Relaxed structures: HfTi4N5

In HfTi4N5, one Hf atom in 4 was replaced by Na, Zr or Ta. All runs used one cell of 40 atoms, in which the atoms and the lattice relaxed.

Na substituting for Hf in HfTi4N5 (R-3m), 1 in 4, relaxed in r2SCAN:
{"group": "R-3m", "cell": {"a": 6.072, "c": 37.128}, "sites": [["Hf", "9e", 0, 0.5, 0], ["N", "3b", 0, 0, 0.5], ["N", "6c", 0, 0, 0.1016], ["N", "6c", 0, 0, 0.2976], ["N", "9d", 0, 0.5, 0.5], ["N", "18h", 0.0016, 0.5008, 0.8985], ["N", "18h", 0.0096, 0.5048, 0.2966], ["Na", "3a", 0, 0, 0], ["Ti", "6c", 0, 0, 0.1998], ["Ti", "6c", 0, 0, 0.4041], ["Ti", "18h", 0.0011, 0.5005, 0.8004], ["Ti", "18h", 0.0039, 0.502, 0.598]]}

Na substituting for Hf in HfTi4N5 (R-3m), 1 in 4, relaxed in PBEsol:
{"group": "R-3m", "cell": {"a": 6.03, "c": 36.918}, "sites": [["Hf", "9e", 0, 0.5, 0], ["N", "3b", 0, 0, 0.5], ["N", "6c", 0, 0, 0.1017], ["N", "6c", 0, 0, 0.2972], ["N", "9d", 0, 0.5, 0.5], ["N", "18h", 0.0016, 0.5008, 0.8984], ["N", "18h", 0.0085, 0.5043, 0.2964], ["Na", "3a", 0, 0, 0], ["Ti", "6c", 0, 0, 0.1997], ["Ti", "6c", 0, 0, 0.4042], ["Ti", "18h", 0.0005, 0.5003, 0.8006], ["Ti", "18h", 0.0031, 0.5015, 0.5979]]}

Zr substituting for Hf in HfTi4N5 (R-3m), 1 in 4, relaxed in PBEsol:
{"group": "R-3m", "cell": {"a": 6.046, "c": 36.947}, "sites": [["Hf", "9e", 0, 0.5, 0], ["N", "3b", 0, 0, 0.5], ["N", "6c", 0, 0, 0.1017], ["N", "6c", 0, 0, 0.2969], ["N", "9d", 0, 0.5, 0.5], ["N", "18h", 0.0003, 0.5002, 0.8982], ["N", "18h", 0.0034, 0.5017, 0.2965], ["Ti", "6c", 0, 0, 0.1993], ["Ti", "6c", 0, 0, 0.4028], ["Ti", "18h", 0.0004, 0.5002, 0.8007], ["Ti", "18h", 0.0006, 0.5003, 0.5973], ["Zr", "3a", 0, 0, 0]]}

Ta substituting for Hf in HfTi4N5 (R-3m), 1 in 4, relaxed in r2SCAN:
{"group": "R-3m", "cell": {"a": 6.071, "c": 37.125}, "sites": [["Hf", "9e", 0, 0.5, 0], ["N", "3b", 0, 0, 0.5], ["N", "6c", 0, 0, 0.1016], ["N", "6c", 0, 0, 0.2974], ["N", "9d", 0, 0.5, 0.5], ["N", "18h", 0.0002, 0.5001, 0.1014], ["N", "18h", 0.0017, 0.5008, 0.7026], ["Ta", "3a", 0, 0, 0], ["Ti", "6c", 0, 0, 0.1994], ["Ti", "6c", 0, 0, 0.4027], ["Ti", "18h", 0.0007, 0.5004, 0.8005], ["Ti", "18h", 0.0029, 0.5014, 0.5977]]}

Ta substituting for Hf in HfTi4N5 (R-3m), 1 in 4, relaxed in PBEsol:
{"group": "R-3m", "cell": {"a": 6.031, "c": 36.89}, "sites": [["Hf", "9e", 0, 0.5, 0], ["N", "3b", 0, 0, 0.5], ["N", "6c", 0, 0, 0.1017], ["N", "6c", 0, 0, 0.297], ["N", "9d", 0, 0.5, 0.5], ["N", "18h", 0.0003, 0.5001, 0.1015], ["N", "18h", 0.0025, 0.5013, 0.7028], ["Ta", "3a", 0, 0, 0], ["Ti", "6c", 0, 0, 0.1993], ["Ti", "6c", 0, 0, 0.4026], ["Ti", "18h", 0.0004, 0.5002, 0.8006], ["Ti", "18h", 0.0021, 0.501, 0.5976]]}
